Relaxed structures: RuSe4

Biaxial strain was applied to RuSe4 in the (001) plane. Positive strain is tensile. The atoms and the rest of the lattice relaxed, so that the only stress is the imposed one.

RuSe4 (C2/m), relaxed in r2SCAN+rVV10 (VASP):
{"group": "C2/m", "cell": {"a": 11.766, "b": 3.79, "c": 4.891, "beta": 103.12}, "sites": [["Ru", "2d", 0, 0.5, 0.5], ["Se", "4i", 0.0639, 0, 0.8362], ["Se", "4i", 0.1872, 0.5, 0.3717]]}

RuSe4 (C2/m), -1.5% biaxial strain in the (001) plane, relaxed in r2SCAN+rVV10 (VASP):
{"group": "C2/m", "cell": {"a": 11.589, "b": 3.734, "c": 4.942, "beta": 103.09}, "sites": [["Ru", "2d", 0, 0.5, 0.5], ["Se", "4i", 0.0655, 0, 0.838], ["Se", "4i", 0.1875, 0.5, 0.3692]]}

RuSe4 (C2/m), -1.5% biaxial strain in the (001) plane, relaxed in rev-vdW-DF2 (VASP):
{"group": "C2/m", "cell": {"a": 11.617, "b": 3.758, "c": 4.913, "beta": 103.76}, "sites": [["Ru", "2d", 0, 0.5, 0.5], ["Se", "4i", 0.0682, 0, 0.8389], ["Se", "4i", 0.1865, 0.5, 0.3618]]}

RuSe4 (C2/m), +1.5% biaxial strain in the (001) plane, relaxed in r2SCAN+rVV10 (VASP):
{"group": "C2/m", "cell": {"a": 11.943, "b": 3.848, "c": 4.841, "beta": 103.3}, "sites": [["Ru", "2d", 0, 0.5, 0.5], ["Se", "4i", 0.0623, 0, 0.8348], ["Se", "4i", 0.1868, 0.5, 0.3742]]}

RuSe4 (C2/m), +1.5% biaxial strain in the (001) plane, relaxed in rev-vdW-DF2 (VASP):
{"group": "C2/m", "cell": {"a": 11.971, "b": 3.872, "c": 4.813, "beta": 103.86}, "sites": [["Ru", "2d", 0, 0.5, 0.5], ["Se", "4i", 0.0648, 0, 0.8355], ["Se", "4i", 0.1855, 0.5, 0.3672]]}

RuSe4 (C2/m), +3% biaxial strain in the (001) plane, relaxed in r2SCAN+rVV10 (VASP):
{"group": "C2/m", "cell": {"a": 12.119, "b": 3.904, "c": 4.796, "beta": 103.5}, "sites": [["Ru", "2d", 0, 0.5, 0.5], ["Se", "4i", 0.0608, 0, 0.8334], ["Se", "4i", 0.1864, 0.5, 0.377]]}

RuSe4 (C2/m), +3% biaxial strain in the (001) plane, relaxed in rev-vdW-DF2 (VASP):
{"group": "C2/m", "cell": {"a": 12.148, "b": 3.93, "c": 4.769, "beta": 104.02}, "sites": [["Ru", "2d", 0, 0.5, 0.5], ["Se", "4i", 0.0632, 0, 0.834], ["Se", "4i", 0.185, 0.5, 0.3701]]}

RuSe4 (C2/m), +3% biaxial strain in the (001) plane, other dimensions held, relaxed in r2SCAN+rVV10 (VASP):
{"group": "C2/m", "cell": {"a": 12.119, "b": 3.904, "c": 4.897, "beta": 103.52}, "sites": [["Ru", "2d", 0, 0.5, 0.5], ["Se", "4i", 0.0594, 0, 0.8309], ["Se", "4i", 0.1863, 0.5, 0.3807]]}

RuSe4 (C2/m), +3% biaxial strain in the (001) plane, other dimensions held, relaxed in rev-vdW-DF2 (VASP):
{"group": "C2/m", "cell": {"a": 12.148, "b": 3.93, "c": 4.868, "beta": 104.17}, "sites": [["Ru", "2d", 0, 0.5, 0.5], ["Se", "4i", 0.0619, 0, 0.8318], ["Se", "4i", 0.1848, 0.5, 0.3739]]}
